Relaxed structures: NbRu3Ge2

Films of NbRu3Ge2 with (110) faces were cut to different thicknesses. Each has the bulk's composition, and bare surfaces. Indices refer to the conventional cell of the ordered crystal (P4/mmm). The in-plane lattice was held at the bulk's, and all atoms relaxed.

NbRu3Ge2 (P4/mmm), relaxed in PBEsol:
{"group": "P4/mmm", "cell": {"a": 2.992, "c": 9.454}, "sites": [["Ge", "2g", 0, 0, 0.3384], ["Nb", "1a", 0, 0, 0], ["Ru", "1d", 0.5, 0.5, 0.5], ["Ru", "2h", 0.5, 0.5, 0.1867]]}

NbRu3Ge2 (P4/mmm), relaxed in r2SCAN+D3(BJ)+SOC:
{"group": "P4/mmm", "cell": {"a": 2.992, "c": 9.454}, "sites": [["Ge", "2g", 0, 0, 0.3384], ["Nb", "1a", 0, 0, 0], ["Ru", "1d", 0.5, 0.5, 0.5], ["Ru", "2h", 0.5, 0.5, 0.1873]]}

The (110) surface of NbRu3Ge2 (P4/mmm), 4.2 Å film, relaxed in r2SCAN:
12
Lattice="9.4932 0 0 0 4.2497 0 0 0 15.1155" pbc="T T F"
Nb 0 2.125 6.403
Ge 3.193 2.125 6.403
Ge 6.301 2.125 6.403
Ru 1.572 0 6.645
Ru 4.747 0 6.597
Ru 7.921 0 6.645
Ru 1.572 2.125 8.471
Ru 4.747 2.125 8.519
Ru 7.921 2.125 8.471
Nb 0 0 8.713
Ge 3.193 0 8.712
Ge 6.301 0 8.712

The (110) surface of NbRu3Ge2 (P4/mmm), 4.2 Å film, relaxed in PBEsol:
12
Lattice="9.4536 0 0 0 4.231 0 0 0 15.1155" pbc="T T F"
Nb 0 2.115 6.414
Ge 3.182 2.115 6.401
Ge 6.271 2.115 6.401
Ru 1.572 0 6.649
Ru 4.727 0 6.599
Ru 7.882 0 6.649
Ru 1.572 2.115 8.467
Ru 4.727 2.115 8.517
Ru 7.882 2.115 8.467
Nb 0 0 8.701
Ge 3.182 0 8.714
Ge 6.271 0 8.714

The (110) surface of NbRu3Ge2 (P4/mmm), 4.2 Å film, relaxed in r2SCAN+D3(BJ)+SOC:
12
Lattice="9.4538 0 0 0 4.2315 0 0 0 15.1155" pbc="T T F"
Nb 0 2.116 6.399
Ge 3.176 2.116 6.392
Ge 6.278 2.116 6.392
Ru 1.573 0 6.64
Ru 4.727 0 6.596
Ru 7.881 0 6.64
Ru 1.573 2.116 8.475
Ru 4.727 2.116 8.52
Ru 7.881 2.116 8.475
Nb 0 0 8.716
Ge 3.176 0 8.724
Ge 6.278 0 8.724

The (110) surface of NbRu3Ge2 (P4/mmm), 6.3 Å film, relaxed in r2SCAN:
18
Lattice="9.4932 0 0 0 4.2497 0 0 0 17.2311" pbc="T T F"
Ge 3.179 2.125 6.33
Ge 6.314 2.125 6.33
Nb 0 2.125 6.363
Ru 1.675 0 6.632
Ru 4.747 0 6.622
Ru 7.818 0 6.632
Nb 0 0 8.616
Ge 3.237 0 8.616
Ge 6.257 0 8.616
Ru 1.519 2.125 8.616
Ru 4.747 2.125 8.616
Ru 7.974 2.125 8.616
Ru 1.675 0 10.599
Ru 4.747 0 10.609
Ru 7.818 0 10.599
Nb 0 2.125 10.868
Ge 3.179 2.125 10.901
Ge 6.314 2.125 10.901

The (110) surface of NbRu3Ge2 (P4/mmm), 6.3 Å film, relaxed in PBEsol:
18
Lattice="9.4536 0 0 0 4.231 0 0 0 17.2311" pbc="T T F"
Ge 3.174 2.115 6.334
Ge 6.28 2.115 6.334
Nb 0 2.115 6.384
Ru 1.672 0 6.643
Ru 4.727 0 6.623
Ru 7.781 0 6.643
Nb 0 0 8.616
Ge 3.224 0 8.616
Ge 6.23 0 8.616
Ru 1.519 2.115 8.616
Ru 4.727 2.115 8.616
Ru 7.934 2.115 8.616
Ru 1.672 0 10.588
Ru 4.727 0 10.608
Ru 7.781 0 10.588
Nb 0 2.115 10.847
Ge 3.174 2.115 10.897
Ge 6.28 2.115 10.897

The (110) surface of NbRu3Ge2 (P4/mmm), 6.3 Å film, relaxed in r2SCAN+D3(BJ)+SOC:
18
Lattice="9.4538 0 0 0 4.2315 0 0 0 17.2311" pbc="T T F"
Ge 3.164 2.116 6.324
Ge 6.29 2.116 6.324
Nb 0 2.116 6.356
Ru 1.668 0 6.627
Ru 4.727 0 6.618
Ru 7.786 0 6.627
Nb 0 0 8.616
Ge 3.222 0 8.616
Ge 6.232 0 8.616
Ru 1.523 2.116 8.616
Ru 4.727 2.116 8.616
Ru 7.931 2.116 8.616
Ru 1.668 0 10.604
Ru 4.727 0 10.614
Ru 7.786 0 10.604
Nb 0 2.116 10.875
Ge 3.164 2.116 10.907
Ge 6.29 2.116 10.907

The (110) surface of NbRu3Ge2 (P4/mmm), 8.5 Å film, relaxed in r2SCAN:
24
Lattice="9.4932 0 0 0 4.2497 0 0 0 19.3466" pbc="T T F"
Nb 0 2.125 6.283
Ge 3.137 2.125 6.298
Ge 6.356 2.125 6.298
Ru 1.628 0 6.599
Ru 4.747 0 6.616
Ru 7.865 0 6.599
Nb 0 0 8.538
Ge 3.227 0 8.598
Ge 6.266 0 8.598
Ru 1.609 2.125 8.594
Ru 7.884 2.125 8.594
Ru 4.747 2.125 8.661
Ru 4.747 0 10.685
Ge 3.227 2.125 10.748
Ge 6.266 2.125 10.748
Ru 1.609 0 10.753
Ru 7.884 0 10.753
Nb 0 2.125 10.808
Ru 1.628 2.125 12.747
Ru 4.747 2.125 12.73
Ru 7.865 2.125 12.747
Ge 3.137 0 13.048
Ge 6.356 0 13.048
Nb 0 0 13.063

The (110) surface of NbRu3Ge2 (P4/mmm), 8.5 Å film, relaxed in PBEsol:
24
Lattice="9.4536 0 0 0 4.231 0 0 0 19.3466" pbc="T T F"
Nb 0 2.115 6.315
Ge 3.142 2.115 6.321
Ge 6.312 2.115 6.321
Ru 1.626 0 6.614
Ru 4.727 0 6.616
Ru 7.828 0 6.614
Nb 0 0 8.547
Ge 3.213 0 8.605
Ge 6.24 0 8.605
Ru 1.606 2.115 8.6
Ru 4.727 2.115 8.647
Ru 7.848 2.115 8.6
Ru 1.606 0 10.747
Ru 4.727 0 10.7
Ru 7.848 0 10.747
Ge 3.213 2.115 10.742
Ge 6.24 2.115 10.742
Nb 0 2.115 10.8
Ru 1.626 2.115 12.732
Ru 4.727 2.115 12.731
Ru 7.828 2.115 12.732
Nb 0 0 13.032
Ge 3.142 0 13.026
Ge 6.312 0 13.026

The (110) surface of NbRu3Ge2 (P4/mmm), 8.5 Å film, relaxed in r2SCAN+D3(BJ)+SOC:
24
Lattice="9.4538 0 0 0 4.2315 0 0 0 19.3466" pbc="T T F"
Nb 0 2.116 6.279
Ge 3.126 2.116 6.294
Ge 6.328 2.116 6.294
Ru 1.626 0 6.6
Ru 4.727 0 6.617
Ru 7.828 0 6.6
Nb 0 0 8.54
Ge 3.212 0 8.601
Ge 6.242 0 8.601
Ru 1.608 2.116 8.596
Ru 7.846 2.116 8.596
Ru 4.727 2.116 8.663
Ru 4.727 0 10.684
Ge 3.212 2.116 10.745
Ge 6.242 2.116 10.745
Ru 1.608 0 10.751
Ru 7.846 0 10.751
Nb 0 2.116 10.806
Ru 1.626 2.116 12.747
Ru 4.727 2.116 12.73
Ru 7.828 2.116 12.747
Nb 0 0 13.068
Ge 3.126 0 13.053
Ge 6.328 0 13.053

The (110) surface of NbRu3Ge2 (P4/mmm), 10.6 Å film, relaxed in r2SCAN:
30
Lattice="9.4932 0 0 0 4.2497 0 0 0 21.4621" pbc="T T F"
Nb 0 2.125 6.224
Ge 3.136 2.125 6.251
Ge 6.357 2.125 6.251
Ru 1.63 0 6.575
Ru 4.747 0 6.591
Ru 7.863 0 6.575
Nb 0 0 8.48
Ge 3.228 0 8.57
Ge 6.265 0 8.57
Ru 1.604 2.125 8.588
Ru 4.747 2.125 8.639
Ru 7.889 2.125 8.588
Ru 1.64 0 10.731
Ru 4.747 0 10.731
Ru 7.854 0 10.731
Nb 0 2.125 10.731
Ge 3.217 2.125 10.731
Ge 6.276 2.125 10.731
Ru 4.747 2.125 12.823
Ge 3.228 0 12.892
Ge 6.265 0 12.892
Ru 1.604 2.125 12.874
Ru 7.889 2.125 12.874
Nb 0 0 12.982
Ru 1.63 0 14.887
Ru 4.747 0 14.871
Ru 7.863 0 14.887
Nb 0 2.125 15.239
Ge 3.136 2.125 15.211
Ge 6.357 2.125 15.211

The (110) surface of NbRu3Ge2 (P4/mmm), 10.6 Å film, relaxed in PBEsol:
30
Lattice="9.4536 0 0 0 4.231 0 0 0 21.4621" pbc="T T F"
Nb 0 2.115 6.273
Ge 3.138 2.115 6.281
Ge 6.316 2.115 6.281
Ru 1.631 0 6.603
Ru 4.727 0 6.607
Ru 7.822 0 6.603
Nb 0 0 8.501
Ge 3.214 0 8.587
Ge 6.239 0 8.587
Ru 1.609 2.115 8.6
Ru 4.727 2.115 8.641
Ru 7.845 2.115 8.6
Ru 1.642 0 10.731
Ru 4.727 0 10.731
Ru 7.811 0 10.731
Nb 0 2.115 10.731
Ge 3.202 2.115 10.731
Ge 6.252 2.115 10.731
Ru 4.727 2.115 12.821
Ge 3.214 0 12.876
Ge 6.239 0 12.876
Ru 1.609 2.115 12.862
Ru 7.845 2.115 12.862
Nb 0 0 12.961
Ru 1.631 0 14.859
Ru 4.727 0 14.855
Ru 7.822 0 14.859
Nb 0 2.115 15.189
Ge 3.138 2.115 15.181
Ge 6.316 2.115 15.181

The (110) surface of NbRu3Ge2 (P4/mmm), 10.6 Å film, relaxed in r2SCAN+D3(BJ)+SOC:
30
Lattice="9.4538 0 0 0 4.2315 0 0 0 21.4621" pbc="T T F"
Nb 0 2.116 6.224
Ge 3.127 2.116 6.254
Ge 6.326 2.116 6.254
Ru 1.627 0 6.58
Ru 4.727 0 6.597
Ru 7.827 0 6.58
Nb 0 0 8.486
Ge 3.214 0 8.577
Ge 6.24 0 8.577
Ru 1.606 2.116 8.595
Ru 4.727 2.116 8.646
Ru 7.848 2.116 8.595
Ru 1.637 0 10.731
Ru 4.727 0 10.731
Ru 7.817 0 10.731
Nb 0 2.116 10.731
Ge 3.202 2.116 10.731
Ge 6.251 2.116 10.731
Ru 4.727 2.116 12.816
Ge 3.214 0 12.885
Ge 6.24 0 12.885
Ru 1.606 2.116 12.867
Ru 7.848 2.116 12.867
Nb 0 0 12.976
Ru 1.627 0 14.882
Ru 4.727 0 14.865
Ru 7.827 0 14.882
Nb 0 2.116 15.238
Ge 3.127 2.116 15.208
Ge 6.326 2.116 15.208
